Relaxed structures: TiTaSi4

Films of TiTaSi4 with (100) faces were cut to different thicknesses. Each has the bulk's composition, and bare surfaces. Indices refer to the conventional cell of the ordered crystal (Pmma). The in-plane lattice was held at the bulk's, and all atoms relaxed.

TiTaSi4 (Pmma), relaxed in LDA (VASP):
{"group": "Pmma", "cell": {"a": 3.551, "b": 3.498, "c": 13.617}, "sites": [["Si", "2e", 0.25, 0, 0.4417], ["Si", "2e", 0.25, 0, 0.7424], ["Si", "2f", 0.25, 0.5, 0.2588], ["Si", "2f", 0.25, 0.5, 0.9405], ["Ta", "2e", 0.25, 0, 0.1117], ["Ti", "2f", 0.25, 0.5, 0.6004]]}

The (100) surface of TiTaSi4 (Pmma), 3.6 Å film, relaxed in LDA (VASP):
12
Lattice="3.4976 0 0 0 13.6184 0 0 0 14.7758" pbc="T T F"
Si 1.749 13.173 6.27
Si 0 6.161 6.412
Si 0 10.023 6.482
Ti 1.749 8.061 6.582
Si 1.749 3.434 6.701
Ta 0 1.436 6.863
Ta 0 12.182 7.913
Si 1.749 10.184 8.075
Ti 1.749 5.558 8.194
Si 0 3.596 8.294
Si 0 7.458 8.364
Si 1.749 0.446 8.506

The (100) surface of TiTaSi4 (Pmma), 5.3 Å film, relaxed in LDA (VASP):
18
Lattice="3.4976 0 0 0 13.6184 0 0 0 16.5515" pbc="T T F"
Si 1.749 12.922 6.338
Si 0 6.181 6.414
Si 1.749 3.375 6.515
Si 0 10.145 6.51
Ti 1.749 8.168 6.564
Ta 0 1.392 6.66
Si 1.749 0.657 8.276
Si 0 3.446 8.276
Ti 1.749 5.451 8.276
Si 0 7.59 8.276
Si 1.749 10.153 8.276
Ta 0 12.189 8.276
Ta 0 1.392 9.892
Si 1.749 3.375 10.036
Ti 1.749 8.168 9.987
Si 0 10.145 10.042
Si 0 6.181 10.138
Si 1.749 12.922 10.213

The (100) surface of TiTaSi4 (Pmma), 7.1 Å film, relaxed in LDA (VASP):
24
Lattice="3.4976 0 0 0 13.6184 0 0 0 18.3273" pbc="T T F"
Si 1.749 12.944 6.343
Si 0 6.297 6.405
Si 1.749 3.385 6.477
Si 0 10.204 6.517
Ti 1.749 8.218 6.629
Ta 0 1.394 6.656
Si 0 3.474 8.188
Ti 1.749 5.44 8.201
Si 1.749 0.765 8.281
Si 0 7.638 8.329
Si 1.749 10.173 8.274
Ta 0 12.209 8.291
Ta 0 1.41 10.036
Si 0 5.981 9.999
Si 1.749 12.854 10.046
Si 1.749 3.445 10.053
Ti 1.749 8.178 10.126
Si 0 10.144 10.139
Ti 1.749 5.401 11.699
Ta 0 12.225 11.672
Si 0 3.415 11.81
Si 1.749 10.234 11.85
Si 0 7.321 11.922
Si 1.749 0.675 11.984
